Mg4Bi2BrCl (P2/m)

Mg4Bi2BrCl was modelled from Mg2PBr (R-3m; itself made from MgS by substitution) by replacing P by As, then replacing 50% of the Br by Cl in an ordered pattern, then replacing As by Bi.

How was it computed?
The geometry is from PBE (Quantum ESPRESSO, 45 Ry cutoff) under symmetry constraints. Single-point runs followed with the hybrid HSE06@PBE (GPAW).

Computing times, on virtual CPUs of a shared server
Method | k-points | One run
PBE (Quantum ESPRESSO) | 4×6×4 | 2.4 min on 6 CPUs
r2SCAN (VASP) | 4×6×4 | not given
HSE06@PBE (GPAW) | 2×4×2 | not given
One run is the wall time to compute the 8-atom cell from scratch, at fixed geometry with those k-points, plus any analysis of its bands, orbitals and charges, which differs between methods.

An atom moved by 1.0 Å as the cell relaxed, so its bonds may not be those that it was built with. The cell's proportions changed by 100% as it relaxed. A machine-learned potential finds that this structure, once disturbed, distorts and gains at least 13 meV per atom. Spin-orbit coupling is left out of the properties listed below, though the crystal holds Bi. The formation energy's elemental references include the Br2 molecule.

Where are the atoms?
data_Mg4Bi2BrCl
_symmetry_space_group_name_H-M 'P2/m'
_symmetry_Int_Tables_number 10
_cell_length_a 7.885
_cell_length_b 4.598
_cell_length_c 7.947
_cell_angle_alpha 90
_cell_angle_beta 109.47
_cell_angle_gamma 90
loop_
_atom_site_label
_atom_site_fract_x
_atom_site_fract_y
_atom_site_fract_z
Mg1 0.8212 0.5 0.1064
Mg2 0.1625 0 0.3864
Bi1 0 0 0
Bi2 0 0.5 0.5
Cl1 0.5 0.5 0
Br1 0.5 0 0.5

What does the calculation predict?
Property | Method and value
Band gap (eV) | PBE gives 0.63, HSE06@PBE gives 1.24
Formation energy (eV/atom) | PBE gives −0.692
Volume per atom (Å³) | PBE gives 33.95

In PBE the gap is direct; the valence edge is mainly Bi p; the conduction edge is mainly Mg s and Bi s.

What is known of its stability?
At 0 K, local-orbital PBE in the program SIESTA finds it unstable, with imaginary vibration at the zone centre (down to 40i cm⁻¹).